Y3GaSe6 (Cmc21)

This crystal was built from Y3GaS6 (Cmc21) by replacing S by Se.

We optimised the atoms and lattice with plane-wave HSE06 in VASP, keeping the symmetry. For comparison we relaxed it with r2SCAN (VASP) and the machine-learned potential MACE-MPA-0.

Computing times, on virtual CPUs of a shared AMD EPYC server
Method | k-points | One run
HSE06 (VASP) | 2×2×2 | not given
r2SCAN (VASP) | 3×3×4 | not given
GLLB-SC (GPAW) | 3×3×4 | 2.7 min on 4 CPUs
Hartree-Fock (VASP) | 2×2×2 | not given
MACE-MPA-0 | n/a | under 1 s on 1 CPU
One run is the wall time to compute the 20-atom cell from scratch, at fixed geometry with those k-points, plus any analysis of its bands, orbitals and charges, which differs between methods. Semilocal runs correct the energies, forces and stresses of HSE06 (VASP) for a coarse k-mesh, and a single run's time leaves them out.

The HSE06 k-mesh is coarse, which can put its gap about 0.1 eV off.

The crystal is orthorhombic (Cmc21). Its primitive cell in extended XYZ format, in Å:
20
Lattice="5.5794 -6.9344 0 5.5794 6.9344 0 0 0 6.7223" pbc="T T T"
Se 5.579 -3.019 5.186
Se 5.579 3.019 1.824
Se 5.579 -0.558 1.841
Se 5.579 0.558 5.202
Se 1.818 0.456 5.309
Se 9.341 -0.456 1.948
Se 9.341 0.456 5.309
Se 1.818 -0.456 1.948
Se 7.443 -3.714 2.072
Se 3.716 3.714 5.433
Se 3.716 -3.714 2.072
Se 7.443 3.714 5.433
Ga 5.579 -2.797 0.851
Ga 5.579 2.797 4.212
Y 5.579 -5.59 3.315
Y 5.579 5.59 6.676
Y 7.632 -1.369 3.964
Y 3.527 1.369 0.603
Y 3.527 -1.369 3.964
Y 7.632 1.369 0.603

Band gap (eV): HSE06 gives 2.42, r2SCAN gives 1.93
Formation energy (eV/atom): HSE06 gives −1.792, r2SCAN gives −1.816, MACE-MPA-0 gives −1.560
Volume per atom (Å³): HSE06 gives 26.01, r2SCAN gives 26.16, MACE-MPA-0 gives 26.54
Bulk modulus (GPa): MACE-MPA-0 gives 49

In HSE06 the gap is indirect; the valence edge is mainly Se p. Hartree-Fock typically makes a semiconductor's gap 5.9 eV too wide. Hartree-Fock in the program VASP disagrees on the band gap, giving 8.39 eV. mTASK in the program VASP has no result, as it failed a test of convergence.

At 0 K, MACE-MPA-0 finds no imaginary vibration in a supercell of 40 atoms.